Relaxed structures: BaPdRuGe2

Superlattices of BaPdRuGe2 and BaPdRuSi2 were built with (110) interfaces. Each has n planes of Ge and then n of Si, and n was varied. Each stands free: its atoms and lattice relaxed, so the two kinds of layer share one in-plane lattice. The two pure crystals are given unstrained, in the same structure.

BaPdRuGe2 (I-4m2), relaxed in r2SCAN (VASP):
{"group": "I-4m2", "cell": {"a": 4.196, "c": 12.346}, "sites": [["Ba", "2a", 0, 0, 0], ["Ge", "4e", 0, 0, 0.3534], ["Pd", "2c", 0, 0.5, 0.25], ["Ru", "2d", 0, 0.5, 0.75]]}

BaPdRuGe2 (I-4m2), relaxed in LDA (Quantum ESPRESSO):
{"group": "I-4m2", "cell": {"a": 4.141, "c": 11.81}, "sites": [["Ba", "2a", 0, 0, 0], ["Ge", "4e", 0, 0, 0.3581], ["Pd", "2c", 0, 0.5, 0.25], ["Ru", "2d", 0, 0.5, 0.75]]}

BaPdRuGe2 (I-4m2), relaxed in rSCAN (VASP):
{"group": "I-4m2", "cell": {"a": 4.197, "c": 12.322}, "sites": [["Ba", "2a", 0, 0, 0], ["Ge", "4e", 0, 0, 0.3535], ["Pd", "2c", 0, 0.5, 0.25], ["Ru", "2d", 0, 0.5, 0.75]]}

BaPdRuGe2 (I-4m2), relaxed in rMS-RPBEl (VASP):
{"group": "I-4m2", "cell": {"a": 4.204, "c": 12.221}, "sites": [["Ba", "2a", 0, 0, 0], ["Ge", "4e", 0, 0, 0.354], ["Pd", "2c", 0, 0.5, 0.25], ["Ru", "2d", 0, 0.5, 0.75]]}

BaPdRuSiGe (C222), 1 + 1 superlattice, relaxed in PBEsol (VASP):
{"group": "C222", "cell": {"a": 5.862, "b": 11.846, "c": 5.863}, "sites": [["Ba", "2a", 0, 0, 0], ["Ba", "2c", 0, 0.5, 0.5], ["Ge", "4h", 0, 0.1401, 0.5], ["Pd", "4k", 0.25, 0.25, 0.2473], ["Ru", "4k", 0.25, 0.25, 0.7525], ["Si", "4g", 0, 0.3494, 0]]}

BaPdRuSiGe (C222), 1 + 1 superlattice, relaxed in LDA (Quantum ESPRESSO):
{"group": "C222", "cell": {"a": 5.813, "b": 11.783, "c": 5.813}, "sites": [["Ba", "2a", 0, 0, 0], ["Ba", "2c", 0, 0.5, 0.5], ["Ge", "4h", 0, 0.14, 0.5], ["Pd", "4k", 0.25, 0.25, 0.2475], ["Ru", "4k", 0.25, 0.25, 0.7523], ["Si", "4g", 0, 0.3494, 0]]}

BaPdRuSiGe (C222), 1 + 1 superlattice, relaxed in rSCAN (VASP):
{"group": "C222", "cell": {"a": 5.884, "b": 12.319, "c": 5.887}, "sites": [["Ba", "2a", 0, 0, 0], ["Ba", "2c", 0, 0.5, 0.5], ["Ge", "4h", 0, 0.1448, 0.5], ["Pd", "4k", 0.25, 0.25, 0.2472], ["Ru", "4k", 0.25, 0.25, 0.7528], ["Si", "4g", 0, 0.3446, 0]]}

BaPdRuSiGe (C222), 1 + 1 superlattice, relaxed in rMS-RPBEl (VASP):
{"group": "C222", "cell": {"a": 5.874, "b": 12.333, "c": 5.871}, "sites": [["Ba", "2a", 0, 0, 0], ["Ba", "2c", 0, 0.5, 0.5], ["Ge", "4h", 0, 0.1434, 0.5], ["Pd", "4k", 0.25, 0.25, 0.2477], ["Ru", "4k", 0.25, 0.25, 0.7514], ["Si", "4g", 0, 0.3453, 0]]}

BaPdRuSiGe (C222), 2 + 2 superlattice, relaxed in r2SCAN (VASP):
{"group": "C222", "cell": {"a": 5.884, "b": 12.34, "c": 11.77}, "sites": [["Ba", "4k", 0.25, 0.25, 0.1287], ["Ba", "4k", 0.25, 0.25, 0.6216], ["Ge", "8l", 0.25, 0.1051, 0.8752], ["Pd", "2b", 0, 0.5, 0], ["Pd", "2c", 0, 0.5, 0.5], ["Pd", "4i", 0, 0, 0.252], ["Ru", "2a", 0, 0, 0], ["Ru", "2d", 0, 0, 0.5], ["Ru", "4j", 0, 0.5, 0.2525], ["Si", "8l", 0.25, 0.4055, 0.3749]]}

BaPdRuSiGe (C222), 2 + 2 superlattice, relaxed in PBEsol (VASP):
{"group": "C222", "cell": {"a": 5.858, "b": 11.876, "c": 11.713}, "sites": [["Ba", "4k", 0.25, 0.25, 0.1293], ["Ba", "4k", 0.25, 0.25, 0.6211], ["Ge", "8l", 0.2499, 0.1102, 0.8753], ["Pd", "2b", 0, 0.5, 0], ["Pd", "2c", 0, 0.5, 0.5], ["Pd", "4i", 0, 0, 0.2517], ["Ru", "2a", 0, 0, 0], ["Ru", "2d", 0, 0, 0.5], ["Ru", "4j", 0, 0.5, 0.2521], ["Si", "8l", 0.2499, 0.4009, 0.3748]]}

BaPdRuSiGe (C222), 2 + 2 superlattice, relaxed in LDA (Quantum ESPRESSO):
{"group": "C222", "cell": {"a": 5.81, "b": 11.799, "c": 11.617}, "sites": [["Ba", "4k", 0.25, 0.25, 0.1288], ["Ba", "4k", 0.25, 0.25, 0.6214], ["Ge", "8l", 0.25, 0.1102, 0.8753], ["Pd", "2b", 0, 0.5, 0], ["Pd", "2c", 0, 0.5, 0.5], ["Pd", "4i", 0, 0, 0.2516], ["Ru", "2a", 0, 0, 0], ["Ru", "2d", 0, 0, 0.5], ["Ru", "4j", 0, 0.5, 0.252], ["Si", "8l", 0.2499, 0.4007, 0.3748]]}

BaPdRuSi2 (I-4m2), relaxed in PBEsol (VASP) (doubtful: two programs disagree under PBEsol):
{"group": "I-4m2", "cell": {"a": 4.107, "c": 11.829}, "sites": [["Ba", "2a", 0, 0, 0], ["Pd", "2c", 0, 0.5, 0.25], ["Ru", "2d", 0, 0.5, 0.75], ["Si", "4e", 0, 0, 0.3517]]}

BaPdRuSi2 (I-4m2), relaxed in LDA (Quantum ESPRESSO):
{"group": "I-4m2", "cell": {"a": 4.076, "c": 11.761}, "sites": [["Ba", "2a", 0, 0, 0], ["Pd", "2c", 0, 0.5, 0.25], ["Ru", "2d", 0, 0.5, 0.75], ["Si", "4e", 0, 0, 0.3517]]}

BaPdRuSi2 (I-4m2), relaxed in rSCAN (VASP):
{"group": "I-4m2", "cell": {"a": 4.127, "c": 12.29}, "sites": [["Ba", "2a", 0, 0, 0], ["Pd", "2c", 0, 0.5, 0.25], ["Ru", "2d", 0, 0.5, 0.75], ["Si", "4e", 0, 0, 0.3468]]}

BaPdRuSi2 (I-4m2), relaxed in rMS-RPBEl (VASP):
{"group": "I-4m2", "cell": {"a": 4.123, "c": 12.342}, "sites": [["Ba", "2a", 0, 0, 0], ["Pd", "2c", 0, 0.5, 0.25], ["Ru", "2d", 0, 0.5, 0.75], ["Si", "4e", 0, 0, 0.3472]]}
